Relaxed structures: GaAl3As3Sb

The amount of In in GaAl3As3Sb was varied, by putting it in place of one Ga atom in cells of 64 and 32 atoms. In each cell the atoms and the lattice relaxed.

GaAl3As3Sb (Amm2), relaxed in HSE06:
{"group": "Amm2", "cell": {"a": 4.109, "b": 8.218, "c": 11.611}, "sites": [["Al", "2b", 0.5, 0, 0.0104], ["Al", "4d", 0, 0.2406, 0.2454], ["As", "2a", 0, 0, 0.3742], ["As", "4e", 0.5, 0.2495, 0.6255], ["Ga", "2b", 0.5, 0, 0.4989], ["Sb", "2a", 0, 0, 0.8747]]}

In substituting for Ga in GaAl3As3Sb (Amm2), 12.5% In, relaxed in HSE06:
{"group": "Fmm2", "cell": {"a": 16.459, "b": 16.47, "c": 23.281}, "sites": [["Al", "4a", 0, 0, 0.3801], ["Al", "4a", 0, 0, 0.8802], ["Al", "8b", 0.25, 0.25, 0.1301], ["Al", "8c", 0, 0.2478, 0.6303], ["Al", "8d", 0.2495, 0, 0.3801], ["Al", "16e", 0.1247, 0.1205, 0.4977], ["Al", "16e", 0.125, 0.1294, 0.7477], ["Al", "16e", 0.126, 0.1311, 0.2488], ["Al", "16e", 0.1263, 0.1211, 0.9966], ["As", "8c", 0, 0.1235, 0.6879], ["As", "8c", 0, 0.1251, 0.9379], ["As", "8c", 0, 0.1253, 0.4376], ["As", "8c", 0, 0.1313, 0.1911], ["As", "8d", 0.1238, 0, 0.562], ["As", "8d", 0.1315, 0, 0.059], ["As", "16e", 0.1254, 0.249, 0.8127], ["As", "16e", 0.2489, 0.1256, 0.4372], ["As", "16e", 0.2499, 0.1248, 0.6877], ["Ga", "4a", 0, 0, 0.6245], ["Ga", "8b", 0.25, 0.25, 0.3745], ["Ga", "8c", 0, 0.2497, 0.8746], ["Ga", "8d", 0.2479, 0, 0.6243], ["In", "4a", 0, 0, 0.1247], ["Sb", "8d", 0.1248, 0, 0.312], ["Sb", "8d", 0.1252, 0, 0.8125], ["Sb", "16e", 0.1249, 0.2498, 0.0623]]}

In substituting for Ga in GaAl3As3Sb (Amm2), 12.5% In, relaxed in PBEsol:
{"group": "Fmm2", "cell": {"a": 16.425, "b": 16.435, "c": 23.226}, "sites": [["Al", "4a", 0, 0, 0.3803], ["Al", "4a", 0, 0, 0.8803], ["Al", "8b", 0.25, 0.25, 0.1303], ["Al", "8c", 0, 0.2477, 0.6304], ["Al", "8d", 0.2495, 0, 0.3802], ["Al", "16e", 0.1246, 0.1204, 0.4977], ["Al", "16e", 0.125, 0.1295, 0.7476], ["Al", "16e", 0.1261, 0.1311, 0.2487], ["Al", "16e", 0.1264, 0.1211, 0.9965], ["As", "8c", 0, 0.1231, 0.6878], ["As", "8c", 0, 0.1254, 0.9378], ["As", "8c", 0, 0.1257, 0.4375], ["As", "8c", 0, 0.1312, 0.1911], ["As", "8d", 0.1237, 0, 0.5622], ["As", "8d", 0.1317, 0, 0.0591], ["As", "16e", 0.1254, 0.2489, 0.8129], ["As", "16e", 0.2488, 0.126, 0.4371], ["As", "16e", 0.2499, 0.1244, 0.6876], ["Ga", "4a", 0, 0, 0.6245], ["Ga", "8b", 0.25, 0.25, 0.3745], ["Ga", "8c", 0, 0.2497, 0.8746], ["Ga", "8d", 0.2478, 0, 0.6243], ["In", "4a", 0, 0, 0.1246], ["Sb", "8d", 0.1248, 0, 0.312], ["Sb", "8d", 0.1252, 0, 0.8125], ["Sb", "16e", 0.1249, 0.2497, 0.0623]]}

In substituting for Ga in GaAl3As3Sb (Amm2), 12.5% In, relaxed in r2SCAN:
{"group": "Fmm2", "cell": {"a": 16.452, "b": 16.463, "c": 23.269}, "sites": [["Al", "4a", 0, 0, 0.3801], ["Al", "4a", 0, 0, 0.8802], ["Al", "8b", 0.25, 0.25, 0.1302], ["Al", "8c", 0, 0.2477, 0.6304], ["Al", "8d", 0.2495, 0, 0.3801], ["Al", "16e", 0.1247, 0.1205, 0.4977], ["Al", "16e", 0.1251, 0.1294, 0.7477], ["Al", "16e", 0.126, 0.1311, 0.2487], ["Al", "16e", 0.1264, 0.1211, 0.9966], ["As", "8c", 0, 0.1234, 0.6879], ["As", "8c", 0, 0.1251, 0.9379], ["As", "8c", 0, 0.1254, 0.4376], ["As", "8c", 0, 0.1316, 0.1912], ["As", "8d", 0.1237, 0, 0.562], ["As", "8d", 0.1317, 0, 0.0589], ["As", "16e", 0.1254, 0.2489, 0.8127], ["As", "16e", 0.2489, 0.1257, 0.4372], ["As", "16e", 0.2499, 0.1248, 0.6877], ["Ga", "4a", 0, 0, 0.6246], ["Ga", "8b", 0.25, 0.25, 0.3746], ["Ga", "8c", 0, 0.2497, 0.8746], ["Ga", "8d", 0.2478, 0, 0.6243], ["In", "4a", 0, 0, 0.1247], ["Sb", "8d", 0.1248, 0, 0.312], ["Sb", "8d", 0.1252, 0, 0.8125], ["Sb", "16e", 0.1249, 0.2498, 0.0623]]}

In substituting for Ga in GaAl3As3Sb (Amm2), 25% In, relaxed in HSE06:
{"group": "Cmm2", "cell": {"a": 8.252, "b": 16.502, "c": 11.658}, "sites": [["Al", "2a", 0, 0, 0.0094], ["Al", "2b", 0, 0.5, 0.0105], ["Al", "4e", 0, 0.248, 0.5104], ["Al", "8f", 0.2477, 0.1212, 0.2433], ["Al", "8f", 0.248, 0.1308, 0.7475], ["As", "4c", 0.25, 0.25, 0.8765], ["As", "4d", 0.2394, 0, 0.3676], ["As", "4e", 0, 0.1236, 0.6256], ["As", "4e", 0, 0.1263, 0.1227], ["As", "4e", 0, 0.3686, 0.6323], ["As", "4e", 0, 0.3752, 0.1261], ["Ga", "2a", 0, 0, 0.4981], ["Ga", "4e", 0, 0.2515, 0.9993], ["In", "2b", 0, 0.5, 0.4995], ["Sb", "4c", 0.25, 0.25, 0.3747], ["Sb", "4d", 0.2494, 0.5, 0.8745]]}

In substituting for Ga in GaAl3As3Sb (Amm2), 25% In, relaxed in PBEsol:
{"group": "Cmm2", "cell": {"a": 8.239, "b": 16.467, "c": 11.627}, "sites": [["Al", "2a", 0, 0, 0.0096], ["Al", "2b", 0, 0.5, 0.0108], ["Al", "4e", 0, 0.2479, 0.5106], ["Al", "8f", 0.2476, 0.1213, 0.2431], ["Al", "8f", 0.2477, 0.1309, 0.7474], ["As", "4c", 0.25, 0.25, 0.8769], ["As", "4d", 0.239, 0, 0.3677], ["As", "4e", 0, 0.1232, 0.6254], ["As", "4e", 0, 0.1268, 0.1224], ["As", "4e", 0, 0.3687, 0.6325], ["As", "4e", 0, 0.375, 0.1261], ["Ga", "2a", 0, 0, 0.4981], ["Ga", "4e", 0, 0.2516, 0.9992], ["In", "2b", 0, 0.5, 0.4995], ["Sb", "4c", 0.25, 0.25, 0.3747], ["Sb", "4d", 0.2494, 0.5, 0.8744]]}

In substituting for Ga in GaAl3As3Sb (Amm2), 25% In, relaxed in r2SCAN:
{"group": "Cmm2", "cell": {"a": 8.249, "b": 16.496, "c": 11.653}, "sites": [["Al", "2a", 0, 0, 0.0094], ["Al", "2b", 0, 0.5, 0.0106], ["Al", "4e", 0, 0.2479, 0.5105], ["Al", "8f", 0.2476, 0.1213, 0.2431], ["Al", "8f", 0.248, 0.1308, 0.7475], ["As", "4c", 0.25, 0.25, 0.8766], ["As", "4d", 0.2389, 0, 0.3674], ["As", "4e", 0, 0.1235, 0.6255], ["As", "4e", 0, 0.1264, 0.1226], ["As", "4e", 0, 0.3684, 0.6325], ["As", "4e", 0, 0.3752, 0.1261], ["Ga", "2a", 0, 0, 0.4981], ["Ga", "4e", 0, 0.2515, 0.9993], ["In", "2b", 0, 0.5, 0.4996], ["Sb", "4c", 0.25, 0.25, 0.3747], ["Sb", "4d", 0.2494, 0.5, 0.8744]]}
